Relaxed structures: WSi2

In WSi2, one Si atom in 18 was replaced by Mn, Sn or Pt. All runs used one cell of 27 atoms, in which the atoms and the lattice relaxed.

WSi2 (P6222), relaxed in SG4 (VASP):
{"group": "P6_222", "cell": {"a": 4.574, "c": 6.603}, "sites": [["Si", "6i", 0.1637, 0.3274, 0], ["W", "3c", 0, 0.5, "2/3"]]}

WSi2 (P6222), relaxed in HSE12s (our DFT code):
{"group": "P6_222", "cell": {"a": 4.569, "c": 6.574}, "sites": [["Si", "6i", 0.1634, 0.3267, 0], ["W", "3c", 0, 0.5, "2/3"]]}

Mn substituting for Si in WSi2 (P6222), 1 in 18, spin-polarized, relaxed in r2SCAN (our DFT code):
27
Lattice="0 7.9958 0 6.9269 -3.9979 0.0106 2.2986 -3.9979 -6.5513" pbc="T T T"
Si 4.538 -1.348 -6.547
W 6.866 -0.031 -6.543
Si 4.607 1.302 -6.547
Si 8.063 -4.665 -4.362
Si 5.815 -3.37 -4.362
Si 5.717 -0.635 -4.381
Si 8.107 0.644 -4.39
Si 3.487 0.663 -4.353
W 5.76 2.006 -4.359
Si 3.414 3.362 -4.39
W 3.468 -1.985 -4.292
W 8.085 -2.014 -4.349
W 5.758 -1.985 -2.249
Si 3.509 -0.635 -2.16
Si 1.119 0.644 -2.151
Si 5.739 0.663 -2.188
W 3.466 2.006 -2.181
Si 1.163 3.331 -2.179
Si 5.812 3.362 -2.151
Si 3.411 4.626 -2.179
W 1.14 5.982 -2.192
Si 4.688 -1.348 0.006
W 2.36 -0.031 0.002
Si 4.619 1.302 0.006
Mn 0 1.353 0
W 0 4.044 0
Si 0 6.745 0

Mn substituting for Si in WSi2 (P6222), 1 in 18, spin-polarized, relaxed in PBEsol (our DFT code):
27
Lattice="0 7.9815 0 6.9093 -3.9907 0.0097 2.2937 -3.9907 -6.5395" pbc="T T T"
Si 6.991 -5.35 -6.526
W 4.637 -4.019 -6.532
Si 4.592 1.295 -6.535
Si 5.797 -3.361 -4.357
Si 5.705 -0.637 -4.381
Si 8.096 0.653 -4.404
W 5.743 2.003 -4.356
Si 3.408 3.35 -4.375
Si 8.043 -4.65 -4.344
W 3.456 -1.985 -4.29
W 8.065 -2.012 -4.343
Si 3.474 0.659 -4.344
W 5.747 -1.985 -2.24
Si 5.729 0.659 -2.186
W 3.46 2.003 -2.174
Si 1.16 3.332 -2.186
Si 5.795 3.35 -2.154
Si 3.406 4.621 -2.173
W 1.138 5.969 -2.187
Si 3.498 -0.637 -2.149
Si 1.107 0.653 -2.125
Si 4.611 1.295 0.005
Mn 0 1.355 0
Si 2.212 2.631 -0.004
W 0 4.026 0
W 4.566 3.963 0.002
Si 0 6.763 0

Mn substituting for Si in WSi2 (P6222), 1 in 18, spin-polarized, relaxed in r2SCAN+rVV10 (our DFT code):
27
Lattice="0 7.9821 0 6.9152 -3.991 0.0103 2.295 -3.991 -6.5413" pbc="T T T"
Si 4.531 -1.346 -6.537
W 6.856 -0.03 -6.534
Si 4.599 1.299 -6.537
Si 8.049 -4.656 -4.355
Si 5.805 -3.364 -4.355
Si 5.709 -0.634 -4.375
Si 8.093 0.643 -4.384
W 5.75 2.003 -4.353
Si 3.408 3.356 -4.383
W 3.462 -1.982 -4.287
W 8.072 -2.01 -4.342
Si 3.481 0.661 -4.346
W 5.748 -1.982 -2.244
Si 3.502 -0.634 -2.156
Si 5.729 0.661 -2.185
W 3.46 2.003 -2.178
Si 1.161 3.326 -2.176
Si 3.406 4.618 -2.176
W 1.139 5.972 -2.189
Si 1.117 0.643 -2.147
Si 5.802 3.356 -2.148
Si 4.68 -1.346 0.006
W 2.355 -0.03 0.003
Mn 0 1.35 0
Si 4.611 1.299 0.006
W 0 4.036 0
Si 0 6.734 0

Sn substituting for Si in WSi2 (P6222), 1 in 18, relaxed in r2SCAN (our DFT code):
27
Lattice="0 8.0007 0 6.9375 -4.0004 0.0241 2.2894 -4.0004 -6.6523" pbc="T T T"
W 4.661 -4.038 -6.643
Si 4.643 -1.284 -6.621
Si 8.058 -4.671 -4.439
Si 5.796 -3.355 -4.411
W 3.479 -1.972 -4.37
W 8.082 -1.994 -4.404
Si 5.73 -0.638 -4.414
Si 3.477 0.67 -4.426
W 5.773 2.005 -4.418
Si 3.433 3.348 -4.431
Si 8.046 0.618 -4.327
W 5.747 -1.972 -2.258
Si 1.181 0.618 -2.301
Si 3.497 -0.638 -2.214
Si 5.75 0.67 -2.202
W 3.454 2.005 -2.21
Si 1.169 3.33 -2.19
Si 5.794 3.348 -2.197
Si 3.431 4.646 -2.217
W 1.145 6.007 -2.224
Si 4.584 -1.284 -0.007
Sn 0 1.296 0
Si 4.621 1.321 0.017
W 4.566 3.963 0.015
W 0 4.069 0
Si 2.316 5.322 0.007
Si 0 6.61 0

Sn substituting for Si in WSi2 (P6222), 1 in 18, relaxed in PBEsol (our DFT code):
27
Lattice="0 7.994 0 6.9303 -3.997 0.0236 2.2875 -3.997 -6.642" pbc="T T T"
Si 6.904 -2.676 -6.625
Si 4.636 -1.286 -6.61
Si 8.051 -4.668 -4.433
Si 5.788 -3.35 -4.407
W 3.476 -1.97 -4.361
W 8.073 -1.992 -4.397
Si 5.726 -0.639 -4.409
Si 3.472 0.67 -4.42
W 5.767 2.003 -4.413
Si 3.431 3.345 -4.423
Si 8.038 0.618 -4.323
W 5.742 -1.97 -2.257
Si 1.179 0.618 -2.296
Si 3.492 -0.639 -2.21
Si 5.746 0.67 -2.199
W 3.451 2.003 -2.205
Si 1.167 3.326 -2.186
Si 5.787 3.345 -2.195
Si 3.429 4.644 -2.212
W 1.144 6.002 -2.221
Si 4.581 -1.286 -0.008
W 2.369 -0.037 0.009
Sn 0 1.298 0
W 4.561 3.96 0.015
W 0 4.065 0
Si 2.314 5.318 0.007
Si 0 6.608 0

Sn substituting for Si in WSi2 (P6222), 1 in 18, relaxed in r2SCAN+rVV10 (our DFT code):
27
Lattice="0 7.9862 0 6.9244 -3.9931 0.0237 2.2855 -3.9931 -6.6431" pbc="T T T"
Si 6.898 -2.674 -6.627
Si 4.634 -1.282 -6.612
Si 8.043 -4.662 -4.433
Si 5.785 -3.348 -4.406
W 3.473 -1.969 -4.364
W 8.067 -1.991 -4.398
Si 5.72 -0.637 -4.408
Si 3.47 0.669 -4.42
W 5.762 2.002 -4.413
Si 3.427 3.342 -4.425
Si 8.032 0.617 -4.322
W 5.737 -1.969 -2.255
Si 1.178 0.617 -2.297
Si 3.49 -0.637 -2.211
Si 5.74 0.669 -2.199
W 3.448 2.002 -2.206
Si 1.167 3.324 -2.187
Si 5.783 3.342 -2.194
Si 3.425 4.638 -2.213
W 1.143 5.995 -2.221
Si 4.576 -1.282 -0.008
W 2.366 -0.037 0.008
Sn 0 1.295 0
W 4.558 3.956 0.016
W 0 4.06 0
Si 2.312 5.312 0.007
Si 0 6.6 0

Sn substituting for Si in WSi2 (P6222), 1 in 18, relaxed in HSE06 (our DFT code):
27
Lattice="0 7.9907 0 6.9322 -3.9954 0.0252 2.2865 -3.9954 -6.6363" pbc="T T T"
W 4.654 -4.033 -6.624
Si 6.904 -2.677 -6.619
Si 4.637 -1.28 -6.606
Si 8.051 -4.666 -4.425
Si 5.792 -3.349 -4.398
W 3.475 -1.969 -4.364
W 8.076 -1.992 -4.395
Si 5.724 -0.639 -4.402
Si 3.474 0.67 -4.414
W 5.769 2.002 -4.41
Si 3.428 3.343 -4.42
Si 8.041 0.618 -4.317
Si 1.178 0.618 -2.294
W 5.743 -1.969 -2.247
Si 3.495 -0.639 -2.209
Si 5.745 0.67 -2.197
W 3.45 2.002 -2.201
Si 1.168 3.325 -2.186
Si 5.791 3.343 -2.191
Si 3.426 4.641 -2.213
W 1.143 5.999 -2.217
Si 4.582 -1.28 -0.005
Sn 0 1.293 0
W 4.565 3.958 0.013
W 0 4.063 0
Si 2.315 5.313 0.008
Si 0 6.605 0

Sn substituting for Si in WSi2 (P6222), 1 in 18, relaxed in HSE12s (our DFT code):
27
Lattice="0 7.9786 0 6.9222 -3.9893 0.0253 2.2831 -3.9893 -6.6171" pbc="T T T"
W 4.647 -4.027 -6.604
Si 6.893 -2.674 -6.6
Si 4.63 -1.276 -6.588
Si 8.038 -4.659 -4.412
Si 5.785 -3.345 -4.384
W 3.47 -1.966 -4.352
W 8.064 -1.989 -4.382
Si 5.714 -0.638 -4.39
Si 3.47 0.668 -4.402
W 5.76 1.999 -4.396
Si 3.421 3.338 -4.407
Si 8.03 0.617 -4.304
Si 1.176 0.617 -2.288
W 5.735 -1.966 -2.24
Si 3.491 -0.638 -2.202
Si 5.735 0.668 -2.19
W 3.445 1.999 -2.196
Si 1.167 3.32 -2.18
Si 5.784 3.338 -2.185
Si 3.42 4.634 -2.208
W 1.141 5.99 -2.21
Si 4.576 -1.276 -0.004
Sn 0 1.291 0
W 4.559 3.952 0.013
W 0 4.056 0
Si 2.312 5.304 0.008
Si 0 6.596 0

Pt substituting for Si in WSi2 (P6222), 1 in 18, relaxed in r2SCAN (our DFT code):
27
Lattice="0 8.0438 0 6.9823 -4.0219 0.0374 2.2911 -4.0219 -6.5113" pbc="T T T"
Si 7.076 -5.396 -6.472
W 4.718 -4.085 -6.467
Si 4.621 1.312 -6.496
Si 5.735 -0.629 -4.36
Si 8.165 0.649 -4.367
Si 8.115 -4.661 -4.296
Si 5.863 -3.401 -4.321
W 8.131 -2.017 -4.295
Si 3.499 0.661 -4.318
W 5.808 2.008 -4.322
Si 3.433 3.368 -4.345
W 3.505 -1.993 -4.209
W 5.768 -1.993 -2.265
Si 5.774 0.661 -2.156
W 3.466 2.008 -2.152
Si 1.159 3.383 -2.178
Si 3.411 4.643 -2.153
W 1.142 6.027 -2.179
Si 3.539 -0.629 -2.114
Si 1.109 0.649 -2.107
Si 5.84 3.368 -2.129
Pt 0 1.307 0
Si 4.652 1.312 0.022
Si 2.197 2.648 -0.002
W 4.556 3.959 -0.007
W 0 4.124 0
Si 0 6.846 0

Pt substituting for Si in WSi2 (P6222), 1 in 18, relaxed in PBEsol (our DFT code):
27
Lattice="0 8.0338 0 6.9703 -4.0169 0.0367 2.2878 -4.0169 -6.5076" pbc="T T T"
Si 7.065 -5.39 -6.47
W 4.708 -4.079 -6.465
Si 4.612 1.311 -6.492
Si 5.728 -0.631 -4.358
Si 8.151 0.65 -4.364
Si 8.103 -4.656 -4.293
Si 5.849 -3.394 -4.321
W 8.119 -2.015 -4.293
Si 3.491 0.661 -4.315
W 5.797 2.007 -4.322
Si 3.431 3.363 -4.34
W 3.498 -1.992 -4.209
W 5.761 -1.992 -2.262
Si 5.767 0.661 -2.156
Si 1.155 3.378 -2.178
Si 3.409 4.64 -2.15
W 1.14 6.018 -2.178
Si 3.53 -0.631 -2.113
Si 1.107 0.65 -2.106
W 3.461 2.007 -2.149
Si 5.827 3.363 -2.131
Pt 0 1.309 0
Si 4.646 1.311 0.022
Si 2.193 2.644 -0.001
W 4.55 3.955 -0.006
W 0 4.119 0
Si 0 6.835 0

Pt substituting for Si in WSi2 (P6222), 1 in 18, relaxed in SG4 (VASP):
27
Lattice="0 8.0291 0 6.9652 -4.0146 0.036 2.2868 -4.0146 -6.5087" pbc="T T T"
Si 7.058 -5.385 -6.472
W 4.704 -4.076 -6.467
Si 4.61 1.31 -6.494
Si 5.725 -0.63 -4.358
Si 8.146 0.648 -4.365
Si 8.096 -4.653 -4.296
Si 5.844 -3.392 -4.322
W 8.112 -2.014 -4.294
Si 3.49 0.66 -4.316
W 5.792 2.006 -4.323
Si 3.428 3.361 -4.341
W 3.495 -1.991 -4.211
W 5.757 -1.991 -2.262
Si 5.762 0.66 -2.157
Si 1.156 3.376 -2.177
Si 3.408 4.637 -2.151
W 1.14 6.015 -2.179
Si 3.527 -0.63 -2.115
Si 1.106 0.648 -2.108
W 3.46 2.006 -2.15
Si 5.824 3.361 -2.132
Pt 0 1.309 0
Si 4.642 1.31 0.021
Si 2.194 2.644 -0.001
W 4.548 3.953 -0.006
W 0 4.117 0
Si 0 6.83 0

Pt substituting for Si in WSi2 (P6222), 1 in 18, relaxed in r2SCAN+rVV10 (our DFT code):
27
Lattice="0 8.0288 0 6.9686 -4.0144 0.0367 2.2873 -4.0144 -6.5032" pbc="T T T"
Si 7.061 -5.385 -6.465
W 4.708 -4.077 -6.46
Si 4.612 1.309 -6.488
Si 5.725 -0.628 -4.354
Si 8.149 0.648 -4.361
Si 8.099 -4.653 -4.292
Si 5.851 -3.394 -4.316
W 8.116 -2.013 -4.29
Si 3.493 0.66 -4.313
W 5.796 2.005 -4.317
Si 3.427 3.362 -4.34
W 3.498 -1.989 -4.206
W 5.758 -1.989 -2.261
Si 5.763 0.66 -2.154
Si 1.157 3.376 -2.175
Si 3.405 4.635 -2.151
W 1.14 6.016 -2.176
Si 3.531 -0.628 -2.112
Si 1.107 0.648 -2.105
W 3.459 2.005 -2.15
Si 5.829 3.362 -2.127
Pt 0 1.305 0
Si 4.643 1.309 0.021
Si 2.195 2.644 -0.002
W 4.548 3.952 -0.007
W 0 4.116 0
Si 0 6.832 0

Pt substituting for Si in WSi2 (P6222), 1 in 18, relaxed in HSE06 (our DFT code):
27
Lattice="0 8.0367 0 6.9739 -4.0183 0.036 2.2896 -4.0183 -6.4931" pbc="T T T"
Si 7.073 -5.396 -6.455
Si 4.614 1.312 -6.478
W 4.709 -4.08 -6.446
Si 5.735 -0.625 -4.351
Si 8.155 0.651 -4.359
Si 8.101 -4.651 -4.284
Si 5.86 -3.4 -4.311
W 8.121 -2.012 -4.279
Si 3.499 0.662 -4.305
W 5.802 2.005 -4.313
Si 3.432 3.361 -4.334
W 3.511 -1.993 -4.197
W 5.752 -1.993 -2.26
Si 5.764 0.662 -2.152
Si 1.162 3.386 -2.173
W 1.143 6.025 -2.178
Si 3.528 -0.625 -2.106
Si 1.109 0.651 -2.098
W 3.461 2.005 -2.144
Si 5.831 3.361 -2.123
Si 3.404 4.637 -2.146
Pt 0 1.304 0
Si 4.649 1.312 0.021
Si 2.19 2.641 -0.003
W 4.554 3.957 -0.011
W 0 4.115 0
Si 0 6.838 0
